Computed properties of GeTi2O6 (C222)

GeTi2O6 was derived from GeSi2O6 (C222; itself made from SiO2 by substitution) by replacing Si by Ti.

Structure relaxed by PBE in the program Quantum ESPRESSO. Also run on that structure: the hybrid HSEsol (VASP) and r2SCAN (VASP). Relaxed separately: the machine-learned potential MACE-MPA-0+D3(BJ).

Computing times, on virtual CPUs of a shared server
Method | k-points | One run
PBE (Quantum ESPRESSO) | 5×5×4 | 2.6 min on 2 CPUs
r2SCAN (VASP) | 5×5×4 | not given
HSEsol (VASP) | 3×3×2 | not given
MACE-MPA-0+D3(BJ) | n/a | under 1 s on 1 CPU
One run is the wall time to compute the 9-atom cell from scratch, at fixed geometry with those k-points, plus any analysis of its bands, orbitals and charges, which differs between methods.

{"space_group": "C222 (No. 21)", "abc_angstrom": [5.698, 9.759, 6.218], "angles": [90, 90, 90], "sites": [["O", "8l", 0.3196, 0.1027, 0.6631], ["O", "4g", 0, 0.2104, 0], ["Ti", "4k", 0.25, 0.75, 0.1705], ["Ge", "2c", 0, 0.5, 0.5]]}

Ti has 4 O at 1.81 to 1.82 Å; Ge has 4 O at 1.76 Å.

Band gap (eV): PBE gives 3.70, HSEsol gives 5.28, r2SCAN gives 4.09
Formation energy (eV/atom): PBE gives −2.547, MACE-MPA-0+D3(BJ) gives −2.660
Volume per atom (Å³): PBE gives 19.21, MACE-MPA-0+D3(BJ) gives 18.93

In PBE the gap is nearly direct; the valence edge is mainly O p; the conduction edge is mainly Ti d.

At 0 K, MACE-MPA-0+D3(BJ) finds it unstable, with imaginary vibration at the zone centre (down to 68i cm⁻¹).